Relaxed structures: NiAs2

Films of NiAs2 with (001) faces were cut to different thicknesses. Each has the bulk's composition, and bare surfaces. The in-plane lattice was held at the bulk's, and all atoms relaxed.

The (001) surface of NiAs2 (Pa-3), 5.8 Å film, relaxed in PBE (VASP):
12
Lattice="5.796 0 0 0 5.796 0 0 0 17.3261" pbc="T T F"
As 4.978 2.065 6.806
As 3.716 4.963 6.806
Ni 5.735 0.036 7.503
Ni 2.958 2.934 7.503
As 2.117 0.797 7.675
As 0.781 3.695 7.675
As 5.015 0.797 9.651
As 3.679 3.695 9.651
Ni 2.838 0.036 9.823
Ni 0.06 2.934 9.823
As 2.08 2.065 10.52
As 0.818 4.963 10.52

The (001) surface of NiAs2 (Pa-3), 8.7 Å film, relaxed in PBE (VASP):
18
Lattice="5.796 0 0 0 5.796 0 0 0 20.2242" pbc="T T F"
As 4.946 1.56 6.715
As 3.748 4.458 6.715
Ni 2.918 2.445 7.508
Ni 5.776 5.343 7.508
As 2.183 0.268 7.818
As 0.715 3.166 7.818
As 5.029 0.772 9.434
As 3.665 3.67 9.434
Ni 2.898 0 10.112
Ni 0 2.898 10.112
As 2.131 2.126 10.79
As 0.767 5.024 10.79
As 5.081 2.63 12.406
As 3.613 5.528 12.406
Ni 0.02 0.453 12.716
Ni 2.878 3.351 12.716
As 2.048 1.338 13.509
As 0.85 4.236 13.509

The (001) surface of NiAs2 (Pa-3), 11.6 Å film, relaxed in PBE (VASP):
24
Lattice="5.796 0 0 0 5.796 0 0 0 23.1223" pbc="T T F"
As 4.948 1.849 6.784
As 3.746 4.747 6.784
Ni 2.908 2.73 7.475
Ni 5.786 5.628 7.475
As 2.171 0.566 7.856
As 0.727 3.464 7.856
As 5.028 0.971 9.459
As 3.666 3.869 9.459
Ni 2.867 0.196 10.144
Ni 0.031 3.094 10.144
As 2.188 2.381 10.784
As 0.71 5.279 10.784
As 5.086 2.381 12.338
As 3.608 5.279 12.338
Ni 5.765 0.196 12.978
Ni 2.929 3.094 12.978
As 2.13 0.971 13.664
As 0.768 3.869 13.664
As 5.069 0.566 15.267
As 3.625 3.464 15.267
Ni 0.01 2.73 15.648
Ni 2.888 5.628 15.648
As 2.05 1.849 16.339
As 0.848 4.747 16.339
